Ta2VMoC4 (R3m)

This crystal was derived from Ti2VMoC4 (R3m; itself made from HfTa2VC4 by substitution) by replacing Ti by Ta.

r2SCAN: meta-GGA DFT (our DFT code), gave the structure
HSE06: hybrid DFT (our DFT code), relaxed for itself
PBEsol: plane-wave DFT (our DFT code), relaxed for itself

Computing times, on virtual CPUs of a shared AMD EPYC server
Method | k-points | One run
r2SCAN (our DFT code) | 15×15×15 | 2.5 min on 1 CPU
r2SCAN (VASP) | 15×15×15 | not given
PBEsol (our DFT code) | 15×15×15 | 1.7 min on 1 CPU
r2SCAN+SOC (our DFT code) | 15×15×15 | 3.3 min on 4 CPUs
HSE06 (our DFT code) | 12×12×12 | 57 s on 16 CPUs
One run is the wall time to compute the 8-atom cell from scratch, at fixed geometry with those k-points, plus any analysis of its bands, orbitals and charges, which differs between methods.

The formation energy's elemental references include diamond-cubic C. HSE06 tends to make a metal's bands too wide and its moments too large, so a GGA is often nearer to measurement. The density of states is a broadened average over interpolated bands, and can be 20% or more from the value at the Fermi level itself.

{"space_group": "R3m (No. 160, hexagonal axes)", "abc_angstrom": [3.096, 3.096, 30.098], "angles": [90, 90, 120], "sites": [["C", "3a", 0, 0, 0.3744], ["C", "3a", 0, 0, 0.127], ["C", "3a", 0, 0, 0.621], ["C", "3a", 0, 0, 0.8773], ["Ta", "3a", 0, 0, 0.9966], ["Ta", "3a", 0, 0, 0.752], ["V", "3a", 0, 0, 0.2507], ["Mo", "3a", 0, 0, 0.5011]]}

Property | Method and value
Formation energy (eV/atom) | r2SCAN gives −0.471, HSE06 gives −0.440, PBEsol gives −0.435
Volume per atom (Å³) | r2SCAN gives 10.41, HSE06 gives 10.25, PBEsol gives 10.22
Bulk modulus (GPa) | PBEsol gives 336
Density of states at E_F (states/eV per atom) | r2SCAN gives 0.40, HSE06 gives 0.27, PBEsol gives 0.42

It has no band gap in r2SCAN, and the states at the Fermi level are mainly V d, Ta d and Mo d. It has none in HSE06 either.

At 0 K, PBEsol finds no imaginary vibration at the zone centre, though the machine-learned potential SevenNet-l3i5 finds it unstable, with imaginary vibration in a supercell of 32 atoms (down to 83i cm⁻¹).